Orthorhombic Hg2Zn3S2Te3 from first principles

The starting structure is that of ZnTe (F-43m), with 2/5 of the Zn replaced by Hg and 2/5 of the Te replaced by S in one ordered arrangement.

How was it computed?
r2SCAN: meta-GGA DFT (VASP), gave the structure
HSE06: hybrid DFT (VASP), at the r2SCAN geometry
PBEsol: plane-wave DFT (VASP), relaxed for itself

Computing times, on virtual CPUs of a shared Intel Xeon server
Method | k-points | One run
r2SCAN (VASP) | 6×6×6 | 3.5 min on 6 CPUs
PBEsol (VASP) | 6×6×6 | 5.4 min on 1 CPU
MS0 (VASP) | 6×6×6 | 11 min on 2 CPUs
HSE06 (VASP) | 4×4×4 | 16 min on 16 CPUs
One run is the wall time to compute the 10-atom cell from scratch, at fixed geometry with those k-points, plus any analysis of its bands, orbitals and charges, which differs between methods.

Spin-orbit coupling is left out of the properties listed below, though the crystal holds Hg and Te. The formation energy's elemental references include the S8 molecule.

Where are the atoms?
The crystal is orthorhombic (Imm2). Its primitive cell in extended XYZ format, in Å:
10
Lattice="0 -4.2664 0 -4.2286 0 0 2.1143 -2.1332 -15.1095" pbc="T T T"
S 0 -2.133 -7.744
S 0 -2.133 -13.167
Zn -2.114 -2.133 -11.998
Zn 0 -4.266 -8.923
Zn -2.114 -2.133 -6.552
Te -2.114 -4.266 -10.469
Te -2.114 -4.266 -5.025
Te 0 -2.133 -1.379
Hg 0 -4.266 -3.19
Hg 0 -4.266 -14.655

Zn has 2 S at 2.42 to 2.44 and 2 Te at 2.62 Å.

What does the calculation predict?
Property | Method and value
Band gap (eV) | r2SCAN gives 0.27, HSE06 gives 0.70, PBEsol gives 0.00
Formation energy (eV/atom) | r2SCAN gives −0.465, PBEsol gives −0.352
Volume per atom (Å³) | r2SCAN gives 27.26, PBEsol gives 26.66
Highest TO phonon at Γ (cm⁻¹) | PBEsol gives 267

The r2SCAN gap is so narrow that the bands may be crossed or inverted. The force field Stillinger-Weber disagrees on the highest TO phonon at Γ, giving 415 cm⁻¹.

What is known of its stability?
At 0 K, PBEsol finds a vibration that is very soft or unstable.